Relaxed structures: CoNiSi4

The outermost plane of Co on both faces of a (100) film of CoNiSi4 was replaced by Ru, Ir or Pt. The film has 24 atoms in its cell. They relaxed, at the in-plane lattice that an earlier step gave it.

A (100) film of CoNiSi4, about 8 Å thick ({110} on the underlying cubic axes), relaxed in PBEsol (VASP):
24
Lattice="3.7624 0 0 0 10.7358 0 0 0 18.6435" pbc="T T F"
Ni 0 9.4 6.426
Si 1.881 0.105 6.452
Si 1.881 2.635 6.505
Co 0 4.021 6.479
Si 1.881 5.417 6.529
Si 1.881 7.959 6.467
Si 0 2.739 8.328
Si 0 8.036 8.311
Si 0 10.717 8.284
Si 0 5.355 8.356
Co 1.881 6.736 8.432
Ni 1.881 1.324 8.47
Co 0 4 10.211
Ni 0 9.412 10.173
Si 1.881 2.7 10.333
Si 1.881 5.381 10.288
Si 1.881 7.997 10.316
Si 1.881 0.019 10.359
Si 0 5.319 12.114
Si 0 8.101 12.139
Ni 1.881 1.336 12.217
Si 0 2.777 12.177
Co 1.881 6.714 12.164
Si 0 10.631 12.192

A (100) film of CoNiSi4, about 8 Å thick ({110} on the underlying cubic axes), with Ru for the outermost Co, relaxed in PBEsol (VASP):
24
Lattice="3.7624 0 0 0 10.7358 0 0 0 18.7892" pbc="T T F"
Ru 0 4.028 6.385
Si 1.881 0.047 6.529
Si 1.881 2.505 6.497
Ni 0 9.393 6.531
Si 1.881 5.547 6.559
Si 1.881 8.015 6.575
Si 0 2.739 8.358
Si 0 5.352 8.419
Si 0 8.041 8.42
Si 0 10.72 8.367
Ni 1.881 1.319 8.532
Co 1.881 6.752 8.533
Co 0 3.984 10.256
Ni 0 9.417 10.257
Si 1.881 0.016 10.422
Si 1.881 2.695 10.37
Si 1.881 5.384 10.37
Si 1.881 7.996 10.431
Si 0 2.721 12.215
Si 0 5.189 12.23
Ni 1.881 1.342 12.258
Si 0 8.231 12.293
Si 0 10.689 12.26
Ru 1.881 6.708 12.405

A (100) film of CoNiSi4, about 8 Å thick ({110} on the underlying cubic axes), with Ir for the outermost Co, relaxed in PBEsol (VASP):
24
Lattice="3.7624 0 0 0 10.7358 0 0 0 18.7892" pbc="T T F"
Ir 0 4.01 6.421
Si 1.881 0.035 6.535
Si 1.881 2.474 6.468
Si 1.881 5.563 6.519
Si 1.881 7.989 6.548
Ni 0 9.386 6.531
Si 0 2.707 8.42
Si 0 5.376 8.446
Si 0 8.031 8.413
Si 0 10.717 8.376
Ni 1.881 1.319 8.523
Co 1.881 6.731 8.521
Co 0 4.005 10.268
Si 1.881 5.36 10.343
Ni 0 9.417 10.266
Si 1.881 0.019 10.413
Si 1.881 2.705 10.376
Si 1.881 8.029 10.369
Si 0 2.747 12.241
Ni 1.881 1.35 12.258
Si 0 5.172 12.27
Si 0 8.262 12.321
Si 0 10.701 12.254
Ir 1.881 6.726 12.369

A (100) film of CoNiSi4, about 8 Å thick ({110} on the underlying cubic axes), with Pt for the outermost Co, relaxed in PBEsol (VASP):
24
Lattice="3.7624 0 0 0 10.7358 0 0 0 18.7892" pbc="T T F"
Pt 0 4.022 6.426
Si 1.881 0.032 6.523
Si 1.881 2.448 6.465
Si 1.881 5.603 6.504
Si 1.881 7.992 6.545
Ni 0 9.387 6.526
Si 0 8.031 8.395
Si 0 10.715 8.371
Ni 1.881 1.315 8.526
Si 0 2.663 8.456
Si 0 5.425 8.481
Co 1.881 6.732 8.54
Co 0 4.003 10.249
Si 1.881 5.311 10.308
Si 1.881 8.073 10.333
Ni 0 9.421 10.263
Si 1.881 0.021 10.419
Si 1.881 2.705 10.394
Si 0 2.743 12.244
Ni 1.881 1.348 12.263
Si 0 5.133 12.285
Si 0 8.288 12.325
Si 0 10.704 12.266
Pt 1.881 6.714 12.363
